Relaxed structures from a DFT study of P on Al's site in Al2O3 (R-3c)

They can include metastable forms and reference structures, such as a clean host or a free molecule. Learned potentials proposed many of the starting structures, and made any amorphous part.

A periodic cell (Al75O114P, charge -3, atomic moments summing to 0.6 μB), relaxed in r2SCAN:
190
Lattice="7.1392 9.6176 4.3319 11.8987 -1.3739 -4.3319 -4.7595 10.9915 -4.3319" pbc="T T T"
O 8.095 7.816 -7.632
P 6.918 9.351 -7.559
O 5.103 9.845 -7.609
O 8.258 11.314 -7.618
Al 7.122 6.967 -6.223
Al 9.401 10.928 -6.239
Al 4.826 10.998 -6.196
O 8.793 4.225 -5.41
O 6.211 5.486 -5.416
O 10.981 5.499 -5.418
O 8.801 6.739 -5.402
O 4.016 6.751 -5.397
O 11.18 8.344 -5.401
O 1.657 8.355 -5.419
O 3.816 9.627 -5.392
O 1.636 10.887 -5.405
O 11.161 10.874 -5.417
O 4.022 12.497 -5.407
O 8.798 12.5 -5.392
O 10.985 13.748 -5.406
O 6.218 13.761 -5.397
O 8.789 15.009 -5.411
O 8.699 9.63 -5.263
O 6.322 10.972 -5.253
O 6.372 8.185 -5.175
Al 7.139 4.142 -4.582
Al 11.899 4.147 -4.571
Al 0.031 8.224 -4.574
Al 2.387 12.363 -4.574
Al 11.878 12.351 -4.586
Al 9.512 16.483 -4.572
Al 4.742 8.239 -4.519
Al 9.518 8.244 -4.538
Al 7.139 12.369 -4.538
Al 7.131 9.612 -4.281
Al 11.892 1.431 -4.077
Al 4.762 5.502 -4.085
Al 9.512 5.506 -4.094
Al -2.278 9.605 -4.117
Al 2.383 9.627 -4.09
Al 11.886 9.617 -4.089
Al 4.764 13.738 -4.084
Al 9.517 13.735 -4.094
Al 11.902 17.824 -4.096
O 7.933 0.094 -3.25
O 7.858 2.887 -3.252
O 12.627 2.925 -3.251
O 5.679 4.12 -3.252
O 3.103 5.388 -3.251
O 7.859 5.397 -3.251
O 0.751 6.972 -3.254
O -1.399 8.211 -3.26
O 12.625 11.098 -3.253
O 0.942 12.361 -3.251
O 3.109 13.63 -3.251
O 12.613 13.599 -3.251
O -1.524 13.69 -3.252
O 15.004 15.101 -3.261
O 5.498 15.228 -3.251
O 12.822 16.421 -3.257
O 10.232 17.736 -3.253
O 10.233 1.303 -3.237
O 10.432 4.142 -3.241
O 12.628 5.41 -3.25
O 5.436 6.935 -3.157
O 10.257 6.974 -3.244
O 3.283 8.247 -3.24
O 8.082 8.245 -3.215
O 12.821 8.244 -3.248
O 0.738 9.514 -3.242
O 5.473 9.495 -3.215
O 10.293 9.495 -3.184
O -1.639 11.105 -3.243
O 3.119 11.108 -3.244
O 7.857 11.116 -3.225
O 5.665 12.416 -3.179
O 10.434 12.355 -3.247
O 7.873 13.641 -3.241
O 10.247 15.216 -3.24
O 8.057 16.486 -3.249
Al 14.287 2.713 -2.414
Al 4.748 2.761 -2.407
Al 9.512 2.76 -2.397
Al -2.405 6.879 -2.415
Al 2.388 6.876 -2.399
Al 7.132 6.902 -2.408
Al 11.891 6.879 -2.402
Al -0.014 11.008 -2.393
Al 4.786 10.981 -2.399
Al 9.491 10.973 -2.407
Al 14.268 10.987 -2.411
Al 2.389 15.109 -2.41
Al 7.148 15.106 -2.402
Al 11.908 15.095 -2.393
Al 9.54 19.265 -2.414
Al 4.753 0.001 -1.929
Al 2.38 4.138 -1.945
Al 7.14 4.14 -1.934
Al 11.905 4.126 -1.925
Al 0.001 8.246 -1.928
Al 14.278 8.242 -1.935
Al 4.78 8.257 -1.901
Al 9.495 8.257 -1.911
Al 7.138 12.34 -1.91
Al 2.389 12.352 -1.929
Al 11.878 12.357 -1.935
Al 16.669 12.374 -1.932
Al -0.004 16.489 -1.934
Al 4.774 16.473 -1.948
Al 9.528 16.491 -1.929
O 4.052 1.502 -1.087
O 1.47 2.786 -1.139
O 6.23 2.754 -1.088
O 4.045 4.032 -1.108
O 8.79 4.018 -1.085
O -0.727 4.051 -1.081
O 1.653 5.62 -1.087
O 6.42 5.6 -1.079
O 11.178 5.607 -1.083
O 15.895 5.588 -1.089
O 3.823 6.879 -1.07
O 8.607 6.85 -1.092
O 13.352 6.875 -1.082
O 1.643 8.134 -1.083
O 6.414 8.132 -1.052
O 11.166 8.125 -1.074
O 15.921 8.13 -1.123
O 4.008 9.73 -1.081
O 8.79 9.737 -1.054
O 13.526 9.736 -1.102
O 1.456 10.991 -1.082
O 6.212 10.989 -1.05
O 10.975 10.998 -1.075
O 15.7 11.027 -1.095
O 4.023 12.249 -1.071
O 8.799 12.272 -1.091
O 13.531 12.266 -1.086
O 1.647 13.826 -1.086
O 11.166 13.847 -1.084
O 6.421 13.853 -1.072
O 3.85 15.087 -1.106
O 8.602 15.12 -1.086
O 1.653 16.324 -1.095
O 6.422 16.366 -1.09
O 4.062 17.941 -1.144
O 6.257 19.214 -1.087
Al 2.422 1.464 -0.208
Al 4.764 5.504 -0.248
Al 9.524 5.501 -0.248
Al 2.374 9.616 -0.241
Al 11.884 9.618 -0.243
Al 16.546 9.675 -0.228
Al 4.766 13.729 -0.242
Al 9.516 13.742 -0.246
Al 2.431 17.753 -0.237
Al 7.141 9.618 -0.08
Al 4.808 2.764 0.237
Al 2.381 6.866 0.244
Al 7.144 6.872 0.238
Al 11.903 6.875 0.242
Al 4.765 10.982 0.248
Al 9.506 10.995 0.243
Al 14.221 11.041 0.239
Al 2.365 15.058 0.236
Al 7.139 15.111 0.242
O 5.466 6.731 1.049
O 5.514 4.239 1.074
O 3.296 5.488 1.082
O 8.069 5.479 1.069
O 10.264 6.753 1.069
O 3.097 8.349 1.075
O 7.894 8.309 1.051
O 12.632 8.359 1.083
O 5.638 9.622 1.073
O 10.45 9.614 1.082
O 3.096 10.883 1.079
O 7.894 10.92 1.065
O 12.594 10.9 1.077
O 5.486 12.49 1.085
O 10.255 12.491 1.068
O 3.299 13.715 1.075
O 8.059 13.753 1.071
O 5.487 15.006 1.081
Al 4.775 8.25 1.882
Al 9.482 8.245 1.892
Al 7.157 12.335 1.909
O 6.173 8.034 3.126
Al 7.104 9.581 3.088
O 8.902 9.517 3.248
O 6.335 11.208 3.251

A periodic cell (Al75O114P, charge -1, atomic moments summing to 0.6 μB), relaxed in r2SCAN:
190
Lattice="7.1392 9.6176 4.3319 11.8987 -1.3739 -4.3319 -4.7595 10.9915 -4.3319" pbc="T T T"
O 7.979 7.935 -7.614
O 5.264 9.727 -7.613
O 8.176 11.193 -7.613
P 7.136 9.616 -7.355
Al 7.132 6.897 -6.213
Al 4.787 10.984 -6.213
Al 9.496 10.972 -6.214
O 8.791 4.226 -5.414
O 6.21 5.479 -5.418
O 10.979 5.497 -5.423
O 4.018 6.749 -5.411
O 8.803 6.746 -5.409
O 11.184 8.35 -5.411
O 1.65 8.352 -5.422
O 3.82 9.612 -5.409
O 1.644 10.883 -5.414
O 11.186 10.883 -5.418
O 4.019 12.491 -5.418
O 8.794 12.496 -5.408
O 10.982 13.744 -5.414
O 6.214 13.755 -5.411
O 8.787 15.004 -5.422
O 6.381 8.232 -5.289
O 8.717 9.653 -5.288
O 6.318 10.967 -5.288
Al 7.138 4.123 -4.576
Al 11.9 4.146 -4.576
Al 0.019 8.23 -4.576
Al 4.759 8.234 -4.551
Al 9.527 8.248 -4.551
Al 2.381 12.365 -4.576
Al 7.131 12.371 -4.551
Al 11.897 12.364 -4.576
Al 9.497 16.477 -4.576
Al 7.139 9.618 -4.27
Al 11.887 1.439 -4.123
Al 4.759 5.494 -4.09
Al 9.514 5.499 -4.095
Al -2.319 9.597 -4.124
Al 2.384 9.62 -4.094
Al 11.9 9.618 -4.09
Al 4.758 13.741 -4.09
Al 9.518 13.734 -4.095
Al 11.848 17.817 -4.125
O 10.252 1.258 -3.255
O 7.867 2.867 -3.253
O 12.629 2.892 -3.261
O 5.681 4.118 -3.251
O 10.437 4.123 -3.254
O 3.105 5.383 -3.251
O 7.863 5.389 -3.251
O 12.627 5.396 -3.254
O 0.738 6.976 -3.254
O -1.433 8.227 -3.261
O 12.824 8.242 -3.251
O 0.731 9.509 -3.254
O -1.657 11.101 -3.255
O 3.115 11.105 -3.251
O 12.63 11.104 -3.251
O 0.929 12.363 -3.253
O 10.439 12.359 -3.251
O 3.105 13.63 -3.251
O 12.621 13.623 -3.253
O 5.488 15.229 -3.251
O 10.248 15.221 -3.254
O 8.051 16.482 -3.254
O 12.821 16.492 -3.255
O 10.22 17.736 -3.261
O 8.016 0.035 -3.249
O 5.457 6.948 -3.198
O 10.254 6.973 -3.247
O 3.29 8.242 -3.247
O 8.075 8.246 -3.237
O 5.483 9.493 -3.237
O 10.291 9.496 -3.198
O 7.859 11.114 -3.237
O 5.668 12.409 -3.198
O 7.872 13.638 -3.247
O -1.595 13.651 -3.249
O 14.999 15.166 -3.249
Al 9.518 2.742 -2.404
Al 14.283 2.738 -2.411
Al 4.758 2.753 -2.409
Al -2.391 6.871 -2.411
Al 2.384 6.872 -2.407
Al 7.137 6.89 -2.42
Al 11.894 6.873 -2.407
Al -0.006 10.996 -2.404
Al 4.778 10.983 -2.42
Al 9.502 10.979 -2.42
Al 14.274 10.988 -2.409
Al 2.385 15.111 -2.409
Al 7.139 15.109 -2.407
Al 11.904 15.115 -2.404
Al 9.525 19.244 -2.411
Al 4.764 0.001 -1.935
Al 2.385 4.134 -1.94
Al 7.14 4.131 -1.929
Al 11.896 4.124 -1.93
Al 0.002 8.245 -1.93
Al 4.767 8.249 -1.927
Al 9.51 8.248 -1.927
Al 14.265 8.243 -1.94
Al 2.386 12.36 -1.929
Al 7.139 12.356 -1.927
Al 11.89 12.362 -1.929
Al 16.654 12.369 -1.935
Al -0.002 16.482 -1.935
Al 4.766 16.477 -1.94
Al 9.518 16.484 -1.93
O 4.043 1.491 -1.092
O 1.464 2.77 -1.12
O 6.221 2.752 -1.085
O -0.729 4.029 -1.092
O 4.036 4.019 -1.093
O 8.788 4.016 -1.086
O 1.652 5.613 -1.089
O 6.415 5.607 -1.078
O 11.169 5.606 -1.088
O 15.913 5.598 -1.092
O 3.833 6.874 -1.076
O 8.598 6.87 -1.078
O 13.351 6.868 -1.089
O 1.649 8.133 -1.088
O 6.411 8.131 -1.069
O 11.168 8.126 -1.076
O 15.907 8.127 -1.118
O 4.03 9.728 -1.078
O 8.79 9.73 -1.069
O 13.54 9.73 -1.092
O 1.463 10.99 -1.086
O 6.216 10.991 -1.069
O 10.975 10.995 -1.078
O 15.725 11 -1.091
O 4.028 12.251 -1.078
O 8.789 12.255 -1.078
O 13.543 12.255 -1.085
O 1.652 13.845 -1.085
O 11.166 13.847 -1.086
O 6.416 13.853 -1.076
O 3.841 15.104 -1.093
O 8.598 15.114 -1.088
O 1.648 16.362 -1.092
O 6.414 16.372 -1.089
O 4.046 17.957 -1.119
O 6.232 19.226 -1.092
Al 2.412 1.416 -0.248
Al 4.762 5.501 -0.248
Al 9.519 5.497 -0.248
Al 2.38 9.617 -0.248
Al 7.139 9.618 -0.236
Al 11.893 9.617 -0.247
Al 16.606 9.626 -0.249
Al 4.763 13.735 -0.248
Al 9.517 13.739 -0.248
Al 2.398 17.811 -0.249
Al 4.783 2.758 0.241
Al 2.38 6.87 0.236
Al 7.14 6.869 0.235
Al 11.898 6.871 0.236
Al 4.758 10.992 0.235
Al 9.519 10.993 0.235
Al 14.259 11.006 0.241
Al 2.376 15.088 0.241
Al 7.138 15.113 0.236
O 5.499 4.241 1.078
O 3.302 5.496 1.079
O 8.062 5.493 1.077
O 5.487 6.76 1.084
O 10.253 6.756 1.072
O 3.104 8.352 1.072
O 7.864 8.354 1.09
O 12.627 8.356 1.079
O 5.682 9.621 1.09
O 10.44 9.616 1.084
O 3.105 10.88 1.078
O 7.87 10.877 1.09
O 12.615 10.885 1.079
O 5.49 12.477 1.084
O 10.249 12.479 1.077
O 3.303 13.726 1.079
O 8.06 13.745 1.072
O 5.487 15.002 1.079
Al 4.753 8.249 1.91
Al 9.518 8.236 1.911
Al 7.147 12.369 1.911
Al 7.139 9.618 2.432
O 6.211 8.222 3.253
O 8.811 9.512 3.253
O 6.395 11.119 3.253

A periodic cell (Al75O114P, charge +1, atomic moments summing to 0.8 μB), relaxed in r2SCAN:
190
Lattice="7.1392 9.6176 4.3319 11.8987 -1.3739 -4.3319 -4.7595 10.9915 -4.3319" pbc="T T T"
O 7.84 8.287 -7.617
O 5.64 9.679 -7.617
O 7.946 10.888 -7.617
P 7.143 9.618 -6.97
Al 7.107 6.839 -6.201
Al 4.754 11.037 -6.202
Al 9.567 10.977 -6.201
O 8.783 4.249 -5.428
O 6.207 5.467 -5.415
O 10.973 5.505 -5.424
O 4.03 6.747 -5.418
O 8.787 6.779 -5.438
O 1.666 8.356 -5.424
O 11.184 8.358 -5.419
O 3.862 9.613 -5.438
O 1.672 10.881 -5.428
O 11.205 10.883 -5.415
O 4.016 12.503 -5.415
O 8.778 12.461 -5.438
O 6.213 13.748 -5.419
O 10.971 13.723 -5.428
O 8.788 14.991 -5.424
O 6.395 8.269 -5.346
O 8.683 9.645 -5.347
O 6.348 10.939 -5.346
Al 7.139 4.11 -4.569
Al 11.896 4.138 -4.581
Al 0.019 8.241 -4.581
Al 4.752 8.231 -4.555
Al 9.539 8.241 -4.555
Al 2.374 12.374 -4.569
Al 7.137 12.381 -4.555
Al 11.913 12.369 -4.569
Al 9.511 16.475 -4.581
Al 7.142 9.618 -4.161
Al 11.86 1.415 -4.143
Al 4.755 5.486 -4.085
Al 9.516 5.498 -4.097
Al -2.321 9.634 -4.143
Al 2.388 9.622 -4.097
Al 11.914 9.616 -4.085
Al 9.524 13.733 -4.097
Al 4.758 13.751 -4.085
Al 11.888 17.805 -4.143
O 8.122 -0.026 -3.26
O 10.249 1.244 -3.255
O 12.617 2.84 -3.258
O 7.875 2.854 -3.254
O 10.441 4.12 -3.261
O 7.867 5.385 -3.259
O 12.629 5.377 -3.253
O 0.727 6.987 -3.253
O 10.254 6.975 -3.256
O 3.298 8.244 -3.256
O -1.465 8.266 -3.258
O 0.732 9.51 -3.261
O -1.662 11.114 -3.255
O 3.114 11.106 -3.258
O 0.919 12.365 -3.253
O 10.445 12.362 -3.258
O -1.699 13.591 -3.261
O 7.875 13.634 -3.256
O 12.633 13.634 -3.253
O 10.254 15.223 -3.261
O 15.004 15.288 -3.261
O 8.071 16.489 -3.253
O 12.841 16.495 -3.255
O 10.274 17.748 -3.258
O 5.683 4.115 -3.248
O 3.104 5.378 -3.249
O 5.475 6.962 -3.23
O 8.071 8.247 -3.249
O 12.832 8.24 -3.249
O 5.491 9.499 -3.249
O 10.276 9.501 -3.23
O 7.865 11.107 -3.249
O 12.637 11.105 -3.248
O 5.676 12.39 -3.23
O 3.107 13.633 -3.248
O 5.49 15.234 -3.249
Al 4.767 2.746 -2.413
Al 14.264 2.738 -2.413
Al 9.52 2.76 -2.405
Al -2.377 6.89 -2.413
Al 2.381 6.869 -2.41
Al 7.141 6.878 -2.417
Al 11.903 6.869 -2.41
Al 0.015 10.987 -2.405
Al 4.77 10.989 -2.417
Al 9.516 10.987 -2.417
Al 14.281 10.996 -2.413
Al 2.379 15.111 -2.413
Al 7.143 15.115 -2.41
Al 11.892 15.106 -2.404
Al 9.539 19.225 -2.413
Al 4.786 -0.006 -1.947
Al 2.377 4.12 -1.929
Al 7.14 4.126 -1.924
Al 11.895 4.123 -1.928
Al 0.007 8.249 -1.928
Al 4.764 8.244 -1.926
Al 9.521 8.245 -1.927
Al 14.286 8.239 -1.929
Al 2.388 12.366 -1.924
Al 7.142 12.364 -1.926
Al 11.899 12.361 -1.924
Al 16.654 12.389 -1.947
Al -0.014 16.47 -1.947
Al 4.764 16.493 -1.929
Al 9.524 16.481 -1.928
O 4.054 1.478 -1.096
O 1.446 2.732 -1.07
O 6.217 2.751 -1.084
O -0.735 4.019 -1.097
O 4.022 3.999 -1.078
O 8.79 4.02 -1.086
O 1.646 5.603 -1.087
O 6.412 5.604 -1.083
O 11.175 5.609 -1.085
O 15.929 5.596 -1.097
O 3.834 6.868 -1.083
O 8.601 6.87 -1.085
O 13.367 6.865 -1.087
O 1.654 8.13 -1.085
O 6.412 8.129 -1.083
O 11.178 8.127 -1.083
O 15.953 8.128 -1.07
O 4.033 9.729 -1.085
O 8.796 9.73 -1.083
O 13.568 9.725 -1.078
O 1.471 10.989 -1.086
O 6.218 10.994 -1.083
O 10.983 10.992 -1.083
O 15.736 11.013 -1.096
O 13.551 12.249 -1.084
O 4.031 12.257 -1.083
O 8.793 12.255 -1.085
O 11.166 13.844 -1.085
O 1.659 13.852 -1.084
O 6.415 13.858 -1.083
O 3.836 15.13 -1.078
O 8.598 15.115 -1.085
O 1.637 16.363 -1.096
O 6.414 16.385 -1.087
O 4.027 17.994 -1.07
O 6.232 19.239 -1.097
Al 2.428 1.372 -0.291
Al 4.759 5.492 -0.254
Al 7.142 9.618 -0.263
Al 11.907 9.616 -0.254
Al 16.641 9.658 -0.291
Al 4.761 13.745 -0.254
Al 2.358 17.824 -0.291
Al 9.522 5.501 -0.245
Al 2.387 9.615 -0.245
Al 9.517 13.737 -0.245
Al 4.759 2.746 0.239
Al 2.381 6.866 0.235
Al 7.14 6.866 0.229
Al 11.906 6.87 0.235
Al 4.76 10.995 0.229
Al 9.526 10.992 0.229
Al 14.285 10.989 0.239
Al 2.383 15.117 0.239
Al 7.14 15.117 0.235
O 5.48 4.224 1.08
O 3.295 5.483 1.076
O 8.062 5.503 1.09
O 5.488 6.749 1.075
O 10.252 6.762 1.082
O 3.114 8.352 1.082
O 7.871 8.355 1.076
O 12.647 8.353 1.075
O 5.685 9.618 1.076
O 10.454 9.62 1.076
O 3.119 10.879 1.089
O 7.871 10.88 1.076
O 12.644 10.875 1.08
O 5.485 12.485 1.075
O 10.246 12.471 1.089
O 8.06 13.739 1.083
O 3.302 13.754 1.08
O 5.485 15.017 1.075
Al 4.766 8.237 1.894
Al 9.526 8.25 1.894
Al 7.135 12.366 1.894
Al 7.142 9.618 2.372
O 6.227 8.232 3.233
O 8.801 9.518 3.233
O 6.4 11.104 3.233

A periodic cell (Al31O48P, charge -4), relaxed in r2SCAN:
80
Lattice="-4.7595 -8.2436 0 -9.5189 0 0 -4.7595 -2.7479 -8.6638" pbc="T T T"
Al -9.57 -8.15 -8.459
Al -14.303 -8.28 -8.443
Al -7.204 -4.143 -8.401
Al -11.934 -4.028 -8.306
O -8.457 -9.269 -7.682
O -13.421 -9.554 -7.594
O -15.892 -8.288 -7.628
O -11.174 -8.339 -7.587
O -13.566 -6.925 -7.603
O -8.839 -6.693 -7.599
O -11.021 -5.48 -7.58
O -6.322 -5.544 -7.581
O -13.589 -4.731 -7.563
O -8.865 -4.232 -7.585
O -6.787 -2.625 -7.636
O -10.999 -2.529 -7.629
P -13.753 -2.927 -7.531
Al -11.967 -6.892 -6.742
Al -7.184 -6.915 -6.749
Al -9.464 -2.68 -6.725
Al -16.742 -9.712 -6.271
Al -11.797 -9.68 -6.269
Al -9.553 -5.477 -6.273
Al -14.369 -5.487 -6.165
O -7.911 -8.123 -5.452
O -15.013 -9.72 -5.408
O -12.626 -8.153 -5.419
O -15.25 -6.893 -5.413
O -10.454 -6.85 -5.44
O -12.629 -5.608 -5.43
O -7.914 -5.605 -5.411
O -10.261 -4.012 -5.404
O -8.079 -2.769 -5.417
O -10.309 -9.663 -5.311
O -5.545 -4.134 -5.258
O -12.643 -2.663 -5.126
Al -9.545 -8.241 -4.586
Al -7.164 -4.127 -4.55
Al -11.902 -4.136 -4.542
Al -14.297 -8.253 -4.437
Al -4.764 -2.742 -4.297
Al -11.93 -6.877 -4.126
Al -7.16 -6.885 -4.111
Al -9.539 -2.724 -4.102
O -13.572 -6.884 -3.391
O -10.958 -8.202 -3.283
O -6.303 -8.25 -3.313
O -8.812 -6.953 -3.286
O -11.175 -5.386 -3.277
O -8.627 -4.122 -3.259
O -8.779 -1.301 -3.309
O -6.468 -5.403 -3.209
O -3.856 -4.11 -3.245
O -11.124 -2.871 -3.158
O -6.438 -2.851 -3.242
O -4.068 -1.244 -3.237
Al -4.767 -5.532 -2.474
Al -7.187 -1.327 -2.452
Al -9.535 -5.494 -2.429
Al -2.389 -1.333 -2.447
Al -9.553 -8.255 -1.974
Al -11.949 -4.075 -1.954
Al -7.157 -4.079 -1.943
O -12.487 -8.134 -1.383
O -7.922 -8.338 -1.154
O -12.847 -5.435 -1.164
Al -14.224 -8.276 -1.068
O -10.228 -6.732 -1.135
O -5.548 -6.695 -1.079
O -8.077 -5.479 -1.114
O -10.287 -4.265 -1.116
O -5.533 -4.193 -1.078
O -7.926 -2.598 -1.122
O -3.177 -2.621 -1.084
O -10.525 -1.467 -1.064
O -5.73 -1.348 -1.088
Al -11.868 -6.783 -0.276
Al -7.233 -6.878 -0.215
Al -9.558 -2.881 -0.224
Al -4.824 -2.698 -0.249

A periodic cell (Al31O48P, charge -3, atomic moments summing to 0.6 μB), relaxed in r2SCAN:
80
Lattice="-4.7595 -8.2436 0 -9.5189 0 0 -4.7595 -2.7479 -8.6638" pbc="T T T"
Al -7.185 -4.159 -8.456
Al -9.491 -8.267 -8.407
Al -14.232 -8.198 -8.416
Al -11.757 -4.151 -8.399
O -6.66 -2.664 -7.652
O -13.374 -9.57 -7.588
O -8.372 -9.33 -7.615
O -11.142 -8.379 -7.58
O -15.799 -8.307 -7.578
O -8.756 -6.756 -7.593
O -13.522 -6.709 -7.564
O -10.873 -5.614 -7.617
O -6.33 -5.581 -7.629
O -8.815 -4.245 -7.596
P -14.079 -3.486 -7.583
O -11.081 -2.594 -7.627
O -12.744 -4.343 -6.93
Al -9.482 -2.716 -6.75
Al -11.878 -6.91 -6.702
Al -7.122 -6.929 -6.748
Al -16.726 -9.669 -6.266
Al -11.772 -9.705 -6.272
Al -9.488 -5.521 -6.277
Al -14.23 -5.475 -6.213
O -14.986 -9.75 -5.417
O -12.6 -8.208 -5.413
O -7.839 -8.115 -5.4
O -15.175 -6.886 -5.409
O -10.402 -6.893 -5.41
O -7.866 -5.619 -5.397
O -10.236 -4.045 -5.433
O -8.054 -2.781 -5.41
O -10.291 -9.683 -5.3
O -12.613 -5.784 -5.259
O -5.497 -4.166 -5.243
O -12.686 -2.631 -5.195
Al -11.928 -4.154 -4.674
Al -14.257 -8.271 -4.59
Al -9.496 -8.27 -4.575
Al -7.129 -4.147 -4.548
Al -4.744 -2.756 -4.279
Al -7.12 -6.881 -4.104
Al -9.522 -2.771 -4.107
Al -11.878 -6.912 -4.044
O -6.211 -8.257 -3.28
O -8.776 -6.976 -3.258
O -11.126 -5.405 -3.251
O -3.819 -4.14 -3.265
O -10.971 -8.239 -3.202
O -13.548 -7.029 -3.219
O -6.424 -5.437 -3.186
O -8.585 -4.135 -3.242
O -11.115 -2.89 -3.222
O -6.407 -2.882 -3.225
O -8.774 -1.293 -3.243
O -4.052 -1.25 -3.237
Al -2.4 -1.39 -2.472
Al -9.503 -5.507 -2.402
Al -4.729 -5.501 -2.416
Al -7.124 -1.396 -2.4
Al -11.876 -4.121 -1.993
Al -14.263 -8.263 -1.908
Al -9.522 -8.254 -1.943
Al -7.116 -4.126 -1.919
O -12.78 -5.482 -1.156
O -10.529 -1.396 -1.206
O -7.901 -8.353 -1.14
O -12.556 -8.345 -1.119
O -5.472 -6.787 -1.059
O -10.217 -6.747 -1.105
O -8.04 -5.486 -1.068
O -5.467 -4.269 -1.09
O -10.219 -4.232 -1.1
O -3.13 -2.657 -1.122
O -7.854 -2.636 -1.052
O -5.649 -1.41 -1.081
Al -7.158 -6.906 -0.232
Al -11.854 -6.816 -0.226
Al -4.727 -2.804 -0.248
Al -9.587 -2.705 -0.249

A periodic cell (Al31O48P, charge +2), relaxed in HSE06:
80
Lattice="-4.7595 -8.2436 0 -9.5189 0 0 -4.7595 -2.7479 -8.6638" pbc="T T T"
Al -14.277 -8.245 -8.427
Al -9.545 -8.247 -8.429
Al -11.887 -4.098 -8.428
Al -7.123 -4.146 -8.429
O -13.313 -9.64 -7.599
O -15.966 -8.38 -7.597
O -11.183 -8.373 -7.586
O -8.8 -6.775 -7.583
O -13.549 -6.713 -7.598
O -10.981 -5.477 -7.583
O -6.192 -5.5 -7.588
O -8.769 -4.236 -7.582
O -11.176 -2.615 -7.587
O -8.733 -9.752 -7.468
O -13.596 -4.042 -7.464
O -6.221 -2.692 -7.467
Al -11.886 -6.86 -6.747
Al -7.15 -6.867 -6.747
Al -9.512 -2.762 -6.746
P -4.757 -2.745 -6.635
Al -16.623 -9.604 -6.26
Al -11.927 -9.598 -6.261
Al -14.28 -5.536 -6.261
Al -9.516 -5.498 -6.258
O -10.208 -9.809 -5.475
O -5.436 -3.941 -5.48
O -12.905 -2.745 -5.477
O -15 -9.733 -5.424
O -12.627 -8.129 -5.425
O -7.863 -8.143 -5.429
O -15.202 -6.877 -5.423
O -10.439 -6.882 -5.425
O -12.634 -5.607 -5.429
O -7.856 -5.604 -5.425
O -10.254 -4.008 -5.426
O -8.052 -2.744 -5.429
Al -14.275 -8.246 -4.565
Al -9.488 -8.219 -4.569
Al -11.887 -4.16 -4.569
Al -7.17 -4.112 -4.57
Al -11.898 -6.885 -4.095
Al -7.125 -6.864 -4.095
Al -9.528 -2.741 -4.096
Al -4.758 -2.748 -3.984
O -10.955 -8.265 -3.284
O -6.4 -5.358 -3.284
O -8.598 -4.106 -3.251
O -3.838 -4.135 -3.25
O -11.194 -2.866 -3.283
O -6.211 -8.242 -3.249
O -13.547 -6.985 -3.247
O -8.772 -6.986 -3.248
O -11.18 -5.397 -3.25
O -6.418 -2.851 -3.248
O -8.791 -1.262 -3.248
O -4.016 -1.259 -3.249
Al -9.516 -5.496 -2.432
Al -4.772 -5.511 -2.412
Al -7.141 -1.354 -2.412
Al -2.357 -1.381 -2.413
Al -9.492 -8.254 -1.919
Al -14.276 -8.246 -1.927
Al -11.916 -4.142 -1.919
Al -7.143 -4.098 -1.919
O -12.622 -8.347 -1.077
O -10.214 -6.766 -1.095
O -5.496 -6.764 -1.078
O -8.071 -5.469 -1.094
O -10.265 -4.261 -1.094
O -5.491 -4.238 -1.088
O -3.101 -2.643 -1.089
O -10.431 -1.384 -1.076
O -5.679 -1.37 -1.086
O -7.828 -8.357 -1.048
O -12.837 -5.53 -1.047
O -7.884 -2.607 -1.048
Al -11.842 -6.885 -0.297
Al -7.15 -6.818 -0.296
Al -9.555 -2.79 -0.296
Al -4.757 -2.75 -0.244

A periodic cell (Al31O48P, charge +1, net moment 1 μB), relaxed in HSE06:
80
Lattice="-4.7595 -8.2436 0 -9.5189 0 0 -4.7595 -2.7479 -8.6638" pbc="T T T"
Al -9.56 -8.212 -8.47
Al -7.143 -4.176 -8.47
Al -11.847 -4.102 -8.47
Al -14.276 -8.245 -8.407
O -8.71 -9.728 -7.6
O -13.302 -9.634 -7.579
O -15.965 -8.392 -7.579
O -11.175 -8.363 -7.581
O -8.804 -6.774 -7.587
O -13.561 -6.705 -7.579
O -10.98 -5.475 -7.587
O -6.204 -5.499 -7.581
O -8.765 -4.239 -7.587
O -13.584 -4.076 -7.6
O -6.255 -2.681 -7.6
O -11.172 -2.625 -7.581
P -4.756 -2.747 -6.957
Al -7.158 -6.885 -6.736
Al -11.897 -6.845 -6.736
Al -9.494 -2.761 -6.735
Al -16.61 -9.641 -6.194
Al -11.9 -9.569 -6.195
Al -14.319 -5.526 -6.194
Al -9.517 -5.497 -6.25
O -14.962 -9.736 -5.415
O -7.883 -8.155 -5.433
O -12.644 -8.096 -5.416
O -15.223 -6.907 -5.415
O -10.453 -6.855 -5.416
O -12.633 -5.586 -5.432
O -7.872 -5.631 -5.416
O -10.225 -4.009 -5.416
O -8.034 -2.755 -5.432
O -10.309 -9.675 -5.336
O -5.504 -4.099 -5.334
O -12.736 -2.723 -5.335
Al -14.276 -8.245 -4.563
Al -9.525 -8.228 -4.559
Al -11.877 -4.124 -4.559
Al -7.147 -4.14 -4.559
Al -4.758 -2.749 -4.155
Al -11.901 -6.862 -4.087
Al -7.142 -6.879 -4.087
Al -9.507 -2.749 -4.087
O -6.212 -8.256 -3.252
O -13.557 -6.978 -3.251
O -8.78 -1.254 -3.252
O -10.977 -8.215 -3.226
O -8.783 -6.983 -3.243
O -11.171 -5.387 -3.244
O -6.432 -5.401 -3.224
O -8.596 -4.119 -3.244
O -3.828 -4.124 -3.238
O -11.14 -2.871 -3.224
O -6.413 -2.865 -3.238
O -4.031 -1.255 -3.239
Al -9.516 -5.497 -2.411
Al -4.769 -5.491 -2.433
Al -7.125 -1.368 -2.434
Al -2.377 -1.389 -2.434
Al -9.498 -8.253 -1.932
Al -14.276 -8.245 -1.936
Al -11.913 -4.135 -1.932
Al -7.139 -4.103 -1.931
O -7.842 -8.358 -1.059
O -12.616 -8.346 -1.087
O -10.21 -6.765 -1.074
O -5.501 -6.76 -1.086
O -12.83 -5.518 -1.058
O -8.073 -5.465 -1.073
O -10.267 -4.266 -1.073
O -5.492 -4.232 -1.084
O -7.878 -2.619 -1.059
O -3.108 -2.647 -1.085
O -10.432 -1.389 -1.086
O -5.672 -1.372 -1.084
Al -11.845 -6.877 -0.286
Al -7.157 -6.825 -0.286
Al -9.547 -2.791 -0.286
Al -4.757 -2.749 -0.247
